Relaxed structures from a DFT study of Se on O's site in Ga2O3 (C2/m); threefold (two octahedral Ga neighbors) O site, neutral

They can include metastable forms, forms that only their symmetry keeps from distorting, and reference structures, such as a clean host or a free molecule. Many lattices were held, and may come from another functional.

A supercell with the defect (36 Ga, 53 O and 1 Se atoms), relaxed in r2SCAN:
90
Lattice="0 9.1397 0 7.5287 4.5699 -5.651 -10.8849 0 -5.6579" pbc="T T T"
Ga -2.798 4.567 -10.015
O -3.706 6.146 -10.021
O -3.707 12.128 -10.02
O -3.65 9.137 -9.926
Ga -2.644 7.616 -9.625
Ga -2.644 10.658 -9.625
O -5.911 4.568 -9.114
O 0.37 6.127 -9.136
O -5.94 7.623 -9.113
O 0.239 9.139 -9.106
O -5.941 10.653 -9.112
O 0.366 12.153 -9.138
Se -1.706 4.565 -8.022
O -2.186 7.652 -7.846
O -2.186 10.621 -7.846
Ga -5.445 4.568 -7.337
Ga 0.67 6.093 -7.308
Ga -5.451 7.624 -7.346
Ga 0.68 9.139 -7.32
Ga -5.452 10.651 -7.345
Ga 0.668 12.186 -7.309
O -4.458 3.037 -7.051
O -4.457 6.098 -7.053
O 1.673 4.569 -7.009
O 1.68 7.619 -7.023
O -4.451 9.138 -7.041
O 1.679 10.661 -7.025
Ga -8.642 1.52 -6.754
Ga -8.641 7.617 -6.754
Ga -8.683 4.568 -6.681
Ga 3.577 4.568 -6.696
Ga 3.586 7.62 -6.704
Ga -2.535 9.137 -6.688
Ga 3.585 10.656 -6.704
Ga -2.586 2.935 -6.58
Ga -2.585 6.199 -6.579
O -6.773 1.526 -6.035
O -6.777 4.568 -6.021
O 5.484 4.568 -6.019
O -6.771 7.608 -6.034
O 5.472 7.62 -6.015
O -0.642 9.138 -5.993
O 5.472 10.656 -6.015
O -0.598 2.98 -5.911
O -0.598 6.157 -5.912
O -8.816 9.139 -5.434
O -8.837 3.036 -5.291
O -2.685 4.57 -5.252
O -8.837 6.101 -5.291
O 3.414 6.087 -5.295
O -2.715 7.637 -5.265
O 3.437 9.138 -5.315
O -2.716 10.639 -5.265
O 3.414 12.188 -5.295
Ga -6.925 3.061 -4.629
Ga -0.81 4.569 -4.557
Ga -6.925 6.077 -4.629
Ga 5.275 6.107 -4.616
Ga -0.781 7.618 -4.58
Ga -6.921 9.139 -4.636
Ga 5.329 9.138 -4.62
Ga -0.781 10.659 -4.58
Ga 5.275 12.169 -4.616
O -5.006 3.061 -4.315
O -5.007 6.075 -4.314
O -5.018 9.138 -4.308
O 1.094 4.568 -4.242
O 1.118 7.625 -4.237
O 1.118 10.649 -4.237
Ga -4.069 1.524 -3.963
Ga 2.087 3.046 -3.977
Ga -4.025 4.568 -3.963
Ga 2.088 6.089 -3.977
Ga -4.069 7.612 -3.963
Ga 2.129 9.137 -4
O -1.188 9.139 -3.451
O -1.177 3.036 -3.407
O -1.175 6.102 -3.407
O -3.586 1.519 -2.198
O 2.576 3.061 -2.205
O -3.576 4.568 -2.198
O 2.577 6.075 -2.205
O -3.585 7.617 -2.198
O 2.632 9.138 -2.248
Ga -0.719 9.139 -1.69
Ga -0.694 3.039 -1.639
Ga -0.693 6.099 -1.638
O 0.309 1.506 -1.386
O 0.298 4.569 -1.354
O 0.31 7.633 -1.386

A supercell with the defect (64 Ga, 95 O and 1 Se atoms), relaxed in r2SCAN:
160
Lattice="0 -12.1863 0 10.8849 0 5.6579 -2.7817 -6.0931 11.3065" pbc="T T T"
Ga 0.557 -12.186 1.288
O -0.3 -7.62 1.372
O -0.3 -4.565 1.373
Ga 0.708 -9.138 1.68
Ga 0.686 -6.092 1.663
Ga 0.708 -3.046 1.681
O 3.716 -10.634 2.166
O 3.58 -7.617 2.213
O 3.58 -4.57 2.213
O 3.717 -1.553 2.166
Se 1.633 -12.186 3.293
O 1.18 -6.093 3.429
O 1.153 -9.082 3.463
O 1.153 -3.102 3.464
Ga 4.022 -10.663 3.995
Ga 4.042 -7.616 3.992
Ga 4.042 -4.571 3.991
Ga 4.022 -1.523 3.995
O 5.024 -12.186 4.296
O 5.034 -9.139 4.283
O 5.041 -6.093 4.275
O 5.034 -3.047 4.283
Ga 6.933 -12.187 4.593
Ga 6.94 -9.132 4.59
Ga 0.814 -7.579 4.604
Ga 6.95 -6.093 4.603
Ga 0.814 -4.607 4.604
Ga 6.94 -3.054 4.59
Ga 0.762 -13.833 4.735
Ga 0.762 -10.538 4.733
O 8.836 -12.186 5.279
O 8.823 -9.131 5.279
O 2.709 -7.603 5.305
O 8.849 -6.093 5.292
O 2.709 -4.583 5.305
O 8.823 -3.055 5.279
O 2.749 -13.782 5.395
O 2.749 -10.591 5.394
O 6.769 -10.667 6.005
O 0.634 -9.102 6.048
O 6.789 -7.611 6
O 0.647 -6.093 5.99
O 6.789 -4.575 6
O 0.634 -3.084 6.048
O 6.769 -1.519 6.005
O 0.647 -12.187 6.072
Ga 2.537 -12.187 6.749
Ga 8.627 -10.646 6.687
Ga 2.574 -9.13 6.734
Ga 8.679 -7.614 6.684
Ga 2.563 -6.094 6.693
Ga 8.679 -4.571 6.684
Ga 2.574 -3.058 6.735
Ga 8.626 -1.539 6.687
O 10.532 -10.606 6.939
O 10.532 -1.579 6.939
O -1.686 -13.706 7.034
O -1.685 -10.667 7.034
O -1.703 -7.615 7.024
O 4.472 -6.093 7.041
O -1.703 -4.57 7.024
O 4.448 -12.187 7.065
O 4.478 -9.123 7.068
O 4.478 -3.064 7.068
Ga -0.719 -15.237 7.34
Ga 5.445 -13.711 7.33
Ga 5.445 -10.662 7.33
Ga -0.719 -9.135 7.34
Ga 5.48 -7.608 7.332
Ga -0.702 -6.093 7.278
Ga 5.481 -4.579 7.332
Ga -0.695 -12.186 7.366
O 8.315 -6.093 7.848
O 2.175 -13.719 7.898
O 8.34 -12.186 7.853
O 2.175 -10.654 7.898
O 8.299 -9.128 7.855
O 2.196 -7.608 7.859
O 2.196 -4.579 7.86
O 8.299 -3.058 7.855
O -0.182 -6.092 9.027
O -0.221 -15.22 9.102
O 5.941 -13.707 9.102
O -0.233 -12.186 9.136
O 5.941 -10.666 9.102
O -0.221 -9.151 9.102
O 5.95 -7.614 9.108
O 5.95 -4.572 9.108
Ga 8.796 -12.186 9.635
Ga 8.772 -9.124 9.629
Ga 2.682 -7.615 9.629
Ga 8.774 -6.093 9.626
Ga 2.682 -4.572 9.629
Ga 8.773 -3.061 9.629
Ga 2.663 -13.708 9.664
Ga 2.663 -10.664 9.664
O 3.668 -15.231 9.923
O 9.772 -13.725 9.932
O 3.663 -12.186 9.944
O 9.772 -10.647 9.931
O 3.668 -9.142 9.923
O 9.777 -7.608 9.93
O 3.677 -6.093 9.911
O 9.777 -4.578 9.931
Ga -0.543 -16.763 10.202
Ga -0.543 -7.607 10.203
Ga 5.572 -15.231 10.259
Ga -0.584 -13.712 10.288
Ga 5.578 -12.186 10.26
Ga -0.585 -10.659 10.288
Ga 5.572 -9.142 10.259
Ga 5.575 -6.093 10.264
O 1.335 -16.754 10.917
O 1.334 -7.618 10.917
O 7.457 -15.231 10.955
O 1.316 -13.707 10.961
O 7.469 -12.186 10.953
O 1.316 -10.665 10.961
O 7.457 -9.141 10.955
O 7.456 -6.093 10.953
O -0.715 -6.092 11.519
O -0.737 -15.246 11.671
O 5.411 -13.701 11.661
O -0.745 -12.186 11.678
O 5.411 -10.672 11.661
O -0.738 -9.125 11.672
O 5.399 -7.625 11.657
O 5.399 -4.561 11.657
Ga 1.177 -15.215 12.336
Ga 1.177 -9.158 12.336
Ga 7.275 -7.622 12.346
Ga 1.194 -6.093 12.319
Ga 7.275 -4.564 12.345
Ga 7.29 -13.708 12.355
Ga 1.149 -12.186 12.376
Ga 7.29 -10.665 12.355
O 3.1 -6.093 12.642
O 3.092 -15.212 12.654
O 3.065 -12.186 12.681
O 3.092 -9.16 12.654
Ga 4.059 -16.746 12.967
Ga 4.076 -13.698 12.97
Ga 4.076 -10.675 12.969
Ga 4.059 -7.626 12.967
O 6.934 -15.232 13.518
O 6.937 -12.186 13.517
O 6.934 -9.141 13.518
O 6.898 -6.093 13.49
O 4.516 -16.755 14.747
O 4.53 -13.703 14.748
O 4.53 -10.67 14.747
O 4.516 -7.618 14.747
Ga 7.398 -15.241 15.299
Ga 7.405 -12.186 15.294
Ga 7.398 -9.131 15.299
Ga 7.372 -6.093 15.251
O 8.402 -16.773 15.558
O 8.394 -13.716 15.589
O 8.394 -10.657 15.59
O 8.402 -7.599 15.558

A supercell with the defect (36 Ga, 53 O and 1 Se atoms), relaxed in HSE06:
90
Lattice="0 9.1259 0 7.529 4.563 -5.6313 -10.8985 0 -5.6559" pbc="T T T"
Ga -2.807 4.562 -10
O -3.716 6.133 -10.011
O -3.716 12.117 -10.011
O -3.662 9.125 -9.919
Ga -2.667 7.605 -9.618
Ga -2.667 10.646 -9.618
O -5.907 4.563 -9.102
O 0.364 6.118 -9.117
O -5.933 7.613 -9.101
O 0.247 9.127 -9.086
O -5.933 10.639 -9.1
O 0.361 12.138 -9.119
Se -1.716 4.56 -8.004
O -2.22 7.642 -7.842
O -2.22 10.608 -7.842
Ga -5.452 4.563 -7.329
Ga 0.669 6.084 -7.294
Ga -5.458 7.614 -7.336
Ga 0.683 9.127 -7.305
Ga -5.459 10.637 -7.335
Ga 0.667 12.171 -7.295
O -4.474 3.036 -7.041
O 1.664 4.564 -6.996
O -4.472 6.09 -7.042
O 1.672 7.608 -7.01
O -4.468 9.126 -7.029
O 1.671 10.648 -7.011
Ga -8.658 1.518 -6.758
Ga -8.657 7.608 -6.758
Ga -8.7 4.563 -6.682
Ga 3.572 4.563 -6.688
Ga 3.58 7.61 -6.695
Ga -2.546 9.125 -6.689
Ga 3.58 10.643 -6.695
Ga -2.603 2.929 -6.571
Ga -2.601 6.196 -6.57
O -6.789 1.525 -6.042
O -6.792 4.564 -6.028
O 5.48 4.564 -6.018
O -6.787 7.599 -6.041
O 5.468 7.61 -6.012
O -0.653 9.127 -5.998
O 5.468 10.642 -6.012
O -0.604 2.975 -5.909
O -0.605 6.152 -5.911
O -8.831 9.127 -5.434
O -8.85 3.035 -5.285
O -8.851 6.091 -5.285
O 3.415 6.079 -5.277
O -2.725 7.625 -5.256
O 3.437 9.126 -5.299
O -2.725 10.628 -5.256
O 3.415 12.173 -5.277
O -2.694 4.566 -5.236
Ga -6.939 3.058 -4.627
Ga -0.816 4.563 -4.551
Ga -6.939 6.071 -4.627
Ga 5.277 6.099 -4.605
Ga -0.781 7.607 -4.577
Ga -6.934 9.127 -4.634
Ga 5.329 9.126 -4.608
Ga -0.781 10.646 -4.577
Ga 5.277 12.153 -4.605
O -5.017 3.057 -4.317
O -5.018 6.07 -4.316
O -5.029 9.126 -4.308
O 1.092 4.563 -4.243
O 1.12 7.615 -4.24
O 1.119 10.636 -4.239
Ga -4.086 1.524 -3.968
Ga 2.078 3.045 -3.977
Ga -4.046 4.564 -3.969
Ga 2.078 6.081 -3.977
Ga -4.086 7.603 -3.968
Ga 2.12 9.126 -4.001
O -1.171 9.127 -3.452
O -1.162 3.033 -3.403
O -1.16 6.094 -3.403
O 2.612 9.126 -2.253
O -3.611 1.519 -2.207
O 2.555 3.057 -2.207
O -3.604 4.563 -2.207
O 2.555 6.069 -2.207
O -3.611 7.608 -2.208
Ga -0.715 9.127 -1.693
Ga -0.69 3.036 -1.638
Ga -0.689 6.092 -1.638
O 0.304 1.505 -1.387
O 0.293 4.564 -1.354
O 0.304 7.623 -1.387

A supercell with the defect (36 Ga, 53 O and 1 Se atoms), relaxed in PBEsol:
90
Lattice="0 9.148 0 7.5225 4.574 -5.6366 -10.8866 0 -5.6577" pbc="T T T"
Ga -2.806 4.573 -10.002
O -3.714 6.151 -10.009
O -3.715 12.143 -10.008
O -3.657 9.147 -9.918
Ga -2.656 7.623 -9.618
Ga -2.656 10.671 -9.618
O -5.929 4.575 -9.111
O 0.35 6.135 -9.126
O -5.956 7.633 -9.11
O 0.221 9.15 -9.097
O -5.957 10.664 -9.109
O 0.346 12.167 -9.128
Se -1.688 4.569 -8.013
O -2.186 7.658 -7.843
O -2.185 10.634 -7.843
Ga -5.45 4.574 -7.338
Ga 0.668 6.099 -7.301
Ga -5.455 7.633 -7.346
Ga 0.676 9.15 -7.315
Ga -5.457 10.662 -7.345
Ga 0.665 12.2 -7.302
O -4.467 3.043 -7.056
O -4.465 6.105 -7.057
O 1.668 4.575 -7.004
O 1.673 7.628 -7.02
O -4.458 9.148 -7.041
O 1.672 10.673 -7.022
Ga -8.647 1.523 -6.762
Ga -8.645 7.625 -6.762
Ga -8.689 4.574 -6.687
Ga 3.572 4.574 -6.695
Ga 3.579 7.628 -6.701
Ga -2.54 9.147 -6.693
Ga 3.578 10.668 -6.701
Ga -2.597 2.941 -6.579
Ga -2.595 6.205 -6.578
O -6.778 1.529 -6.035
O -6.782 4.574 -6.022
O 5.478 4.574 -6.01
O -6.776 7.617 -6.034
O 5.466 7.628 -6.007
O -0.647 9.148 -5.99
O 5.466 10.667 -6.007
O -0.601 2.986 -5.905
O -0.602 6.163 -5.907
O -8.822 9.149 -5.441
O -8.842 3.04 -5.297
O -2.694 4.578 -5.252
O -8.843 6.109 -5.298
O 3.407 6.096 -5.293
O -2.722 7.646 -5.266
O 3.43 9.149 -5.313
O -2.722 10.652 -5.266
O 3.407 12.201 -5.293
Ga -6.931 3.067 -4.63
Ga -0.817 4.575 -4.555
Ga -6.931 6.085 -4.63
Ga 5.268 6.115 -4.607
Ga -0.785 7.628 -4.576
Ga 5.323 9.149 -4.612
Ga -6.927 9.15 -4.638
Ga -0.785 10.671 -4.575
Ga 5.267 12.182 -4.607
O -5.011 3.066 -4.319
O -5.011 6.084 -4.318
O -5.023 9.148 -4.309
O 1.09 4.574 -4.24
O 1.115 7.634 -4.235
O 1.115 10.661 -4.234
Ga -4.077 1.528 -3.965
Ga 2.079 3.051 -3.975
Ga -4.035 4.575 -3.965
Ga 2.08 6.096 -3.975
Ga -4.077 7.621 -3.966
Ga 2.124 9.147 -3.999
O -1.199 9.149 -3.452
O -1.189 3.042 -3.409
O -1.187 6.11 -3.409
O 2.638 9.147 -2.25
O -3.579 1.523 -2.205
O 2.581 3.065 -2.207
O -3.571 4.573 -2.204
O 2.581 6.082 -2.207
O -3.579 7.625 -2.205
Ga -0.716 9.149 -1.693
Ga -0.694 3.044 -1.645
Ga -0.693 6.107 -1.644
O 0.306 1.511 -1.391
O 0.293 4.575 -1.361
O 0.306 7.641 -1.39
